Relaxed structures: Ba2SrTi3O9

One point defect at a time was put into Ba2SrTi3O9: Ti vacancy (site 1 of 2); Ti vacancy (site 2 of 2). The perfect cell has 30 atoms. Its lattice was held, and the atoms relaxed.

A neutral Ti vacancy (site 1 of 2) in Ba2SrTi3O9 (Pm), 30-atom cell, spin-polarized, relaxed in r2SCAN (VASP):
29
Lattice="-5.6625 3.9557 0.0788 -5.6625 -3.9557 0.0788 2.949 0 8.4195" pbc="T T T"
Sr -8.29 -1.978 0.318
O -5.46 -1.851 0.279
Ti -5.459 0 0.279
O -5.46 1.851 0.279
Sr -8.29 1.978 0.318
O -1.584 0 1.545
O -3.938 0 1.632
O -9.511 0 1.82
O -6.781 0 1.751
Ba -5.421 -2.065 2.98
Ba -5.421 2.065 2.98
O -2.583 -1.984 3.114
Ti -8.282 0 3.098
O -2.583 1.984 3.114
Ti -2.598 0 3.18
O -1.17 0 4.36
O -3.985 0 4.489
O -9.647 0 4.567
O -6.8 0 4.618
Ti -5.372 0 5.798
O -5.387 -1.984 5.864
Ti 0.313 0 5.879
O -5.387 1.984 5.864
Ba -2.548 -2.065 5.997
Ba -2.548 2.065 5.997
O -1.188 0 7.227
O 1.543 0 7.156
O -4.032 0 7.346
O -6.386 0 7.433

A neutral Ti vacancy (site 1 of 2) in Ba2SrTi3O9 (Pm), 30-atom cell, spin-polarized, relaxed in PBEsol (VASP) (doubtful: it relaxed to a cell whose proportions differ from the given one's by over 8%):
29
Lattice="-5.6217 3.9345 0.0783 -5.6217 -3.9345 0.0783 2.9278 0 8.3634" pbc="T T T"
Sr -8.231 -1.967 0.317
O -5.421 -1.861 0.277
Ti -5.42 0 0.277
O -5.421 1.861 0.277
Sr -8.231 1.967 0.317
O -6.792 0 1.695
O -4.013 0 1.658
O -1.379 0 1.669
O -9.435 0 1.767
Ba -5.388 -2.051 2.966
Ba -5.388 2.051 2.966
O -2.575 -1.973 3.053
Ti -8.208 0 3.08
Ti -2.57 0 3.061
O -2.575 1.973 3.053
O -1.196 0 4.421
O -9.577 0 4.537
O -6.715 0 4.496
O -3.956 0 4.458
Ti 0.295 0 5.838
O -5.336 -1.973 5.864
Ti -5.343 0 5.858
O -5.336 1.973 5.864
Ba -2.524 -2.051 5.952
Ba -2.524 2.051 5.952
O -6.534 0 7.248
O -1.119 0 7.223
O 1.524 0 7.15
O -3.898 0 7.259

A neutral Ti vacancy (site 2 of 2) in Ba2SrTi3O9 (Pm), 30-atom cell, spin-polarized, relaxed in r2SCAN (VASP):
29
Lattice="-5.6625 3.9557 0.0788 -5.6625 -3.9557 0.0788 2.949 0 8.4195" pbc="T T T"
Sr -8.313 -2.052 0.253
O -5.587 -2.023 0.261
Ti -5.608 0 0.316
O -5.587 2.023 0.261
Sr -8.313 2.052 0.253
Ti -11.065 0 0.444
O -4.046 0 1.484
O -1.203 0 1.605
O -9.637 0 1.684
O -6.839 0 1.688
O -2.594 -1.974 2.913
O -2.594 1.974 2.913
Ti -8.247 0 3.122
Ti -2.577 0 3.074
Ba -5.423 -2.055 3.235
Ba -5.423 2.055 3.235
O -1.336 0 4.348
O -9.478 0 4.423
O -4.024 0 4.394
O -6.785 0 4.517
Ba -2.53 -1.986 5.862
Ba -2.53 1.986 5.862
O -5.35 -1.854 6.02
Ti -5.397 0 5.968
O -5.35 1.854 6.02
O -3.893 0 7.284
O 1.858 0 7.309
O -6.708 0 7.407
O -1.065 0 7.617

A neutral Ti vacancy (site 2 of 2) in Ba2SrTi3O9 (Pm), 30-atom cell, spin-polarized, relaxed in PBEsol (VASP) (doubtful: it relaxed to a cell whose proportions differ from the given one's by over 8%):
29
Lattice="-5.6217 3.9345 0.0783 -5.6217 -3.9345 0.0783 2.9278 0 8.3634" pbc="T T T"
Sr -8.245 -2.066 0.186
Sr -8.245 2.066 0.186
O -5.428 -1.973 0.324
Ti -11.069 0 0.345
Ti -5.439 0 0.31
O -5.428 1.973 0.324
O -4.017 0 1.622
O -1.207 0 1.593
O -9.557 0 1.693
O -6.77 0 1.696
O -2.566 -1.962 2.908
O -2.566 1.962 2.908
Ti -8.195 0 3.042
Ti -2.569 0 3.024
Ba -5.379 -2.048 3.2
Ba -5.379 2.048 3.2
O -1.314 0 4.319
O -9.396 0 4.412
O -3.986 0 4.427
O -6.735 0 4.486
Ba -2.536 -1.972 5.834
Ba -2.536 1.972 5.834
Ti -5.351 0 5.918
O -5.34 -1.85 5.967
O -5.34 1.85 5.967
O -6.707 0 7.348
O -3.934 0 7.309
O 1.8 0 7.306
O -1.165 0 7.395
